Cubic TaAu7 from first principles

TaAu7 was built from W (Im-3m) by replacing 87.5% of the W by Au in an ordered pattern, then replacing W by Fe, then replacing Fe by Ta.

Structure relaxed by PBE in the program Quantum ESPRESSO. Relaxed separately: the machine-learned potential MACE-MPA-0 and r2SCAN (our DFT code).

Computing times, on virtual CPUs of a shared Intel Xeon (Granite Rapids) server
Method | k-points | One run
PBE (Quantum ESPRESSO) | 8×8×8 | 74 s on 6 CPUs
r2SCAN (our DFT code) | 8×8×8 | not given
MACE-MPA-0 | n/a | under 1 s on 1 CPU
One run is the wall time to compute the 8-atom cell from scratch, at fixed geometry with those k-points, plus any analysis of its bands, orbitals and charges, which differs between methods.

A machine-learned potential finds that this structure, once disturbed, distorts and gains at least 84 meV per atom. The density of states is a broadened average over interpolated bands, and can be 20% or more from the value at the Fermi level itself.

The crystal is cubic (Im-3m). Its primitive cell in JSON:
{"lattice_angstrom": [[-3.2986, 3.2986, 3.2986], [3.2986, -3.2986, 3.2986], [3.2986, 3.2986, -3.2986]], "species": ["Au", "Au", "Au", "Au", "Au", "Au", "Au", "Ta"], "fractional": [[0.0, 0.0, 0.0], [0.0, 0.5, 0.0], [0.0, 0.5, 0.5], [0.5, 0.0, 0.0], [0.5, 0.0, 0.5], [0.5, 0.5, 0.0], [0.5, 0.5, 0.5], [0.0, 0.0, 0.5]]}

At 0 K, PBE in our DFT code finds it unstable against strain. In PBE it is unstable against its elements.

Property | Method and value
Formation energy (eV/atom) | PBE gives 0.220, MACE-MPA-0 gives 0.187, r2SCAN gives 0.243
Volume per atom (Å³) | PBE gives 17.95, MACE-MPA-0 gives 18.20, r2SCAN gives 17.59
Density of states at E_F (states/eV per atom) | PBE gives 1.46, r2SCAN gives 1.34
Highest phonon at Γ (cm⁻¹) | MACE-MPA-0 gives 140

It has no band gap in PBE, and the states at the Fermi level are mainly Ta d and Au d.